Relaxed structures: BaNbO3

In BaNbO3, one Nb atom in 8 was replaced by Zr, Mo or Hf. All runs used one cell of 40 atoms, in which the atoms and the lattice relaxed.

Zr substituting for Nb in BaNbO3 (Pm-3m), 1 in 8, relaxed in r2SCAN:
{"group": "Pm-3m", "cell": {"a": 8.226}, "sites": [["Ba", "8g", 0.25, 0.25, 0.25], ["Nb", "1b", 0.5, 0.5, 0.5], ["Nb", "3c", 0, 0.5, 0.5], ["Nb", "3d", 0, 0, 0.5], ["O", "6e", 0, 0, 0.2542], ["O", "6f", 0.2496, 0.5, 0.5], ["O", "12h", 0, 0.2493, 0.5], ["Zr", "1a", 0, 0, 0]]}

Zr substituting for Nb in BaNbO3 (Pm-3m), 1 in 8, relaxed in PBEsol:
{"group": "Pm-3m", "cell": {"a": 8.172}, "sites": [["Ba", "8g", 0.2498, 0.2498, 0.2498], ["Nb", "1b", 0.5, 0.5, 0.5], ["Nb", "3c", 0, 0.5, 0.5], ["Nb", "3d", 0, 0, 0.5], ["O", "6e", 0, 0, 0.2543], ["O", "6f", 0.2498, 0.5, 0.5], ["O", "12h", 0, 0.2496, 0.5], ["Zr", "1a", 0, 0, 0]]}

Mo substituting for Nb in BaNbO3 (Pm-3m), 1 in 8, spin-polarized, relaxed in r2SCAN:
{"group": "Pm-3m", "cell": {"a": 8.196}, "sites": [["Ba", "8g", 0.2481, 0.2481, 0.2481], ["Mo", "1a", 0, 0, 0], ["Nb", "1b", 0.5, 0.5, 0.5], ["Nb", "3c", 0, 0.5, 0.5], ["Nb", "3d", 0, 0, 0.5], ["O", "6e", 0, 0, 0.2549], ["O", "6f", 0.2507, 0.5, 0.5], ["O", "12h", 0, 0.2509, 0.5]]}

Mo substituting for Nb in BaNbO3 (Pm-3m), 1 in 8, spin-polarized, relaxed in PBEsol:
{"group": "Pm-3m", "cell": {"a": 8.134}, "sites": [["Ba", "8g", 0.2476, 0.2476, 0.2476], ["Mo", "1a", 0, 0, 0], ["Nb", "1b", 0.5, 0.5, 0.5], ["Nb", "3c", 0, 0.5, 0.5], ["Nb", "3d", 0, 0, 0.5], ["O", "6e", 0, 0, 0.2528], ["O", "6f", 0.2503, 0.5, 0.5], ["O", "12h", 0, 0.2511, 0.5]]}

Hf substituting for Nb in BaNbO3 (Pm-3m), 1 in 8, relaxed in r2SCAN:
{"group": "Pm-3m", "cell": {"a": 8.219}, "sites": [["Ba", "8g", 0.2499, 0.2499, 0.2499], ["Hf", "1a", 0, 0, 0], ["Nb", "1b", 0.5, 0.5, 0.5], ["Nb", "3c", 0, 0.5, 0.5], ["Nb", "3d", 0, 0, 0.5], ["O", "6e", 0, 0, 0.2525], ["O", "6f", 0.2496, 0.5, 0.5], ["O", "12h", 0, 0.249, 0.5]]}

Hf substituting for Nb in BaNbO3 (Pm-3m), 1 in 8, relaxed in PBEsol:
{"group": "Pm-3m", "cell": {"a": 8.167}, "sites": [["Ba", "8g", 0.2498, 0.2498, 0.2498], ["Hf", "1a", 0, 0, 0], ["Nb", "1b", 0.5, 0.5, 0.5], ["Nb", "3c", 0, 0.5, 0.5], ["Nb", "3d", 0, 0, 0.5], ["O", "6e", 0, 0, 0.2528], ["O", "6f", 0.2497, 0.5, 0.5], ["O", "12h", 0, 0.2493, 0.5]]}
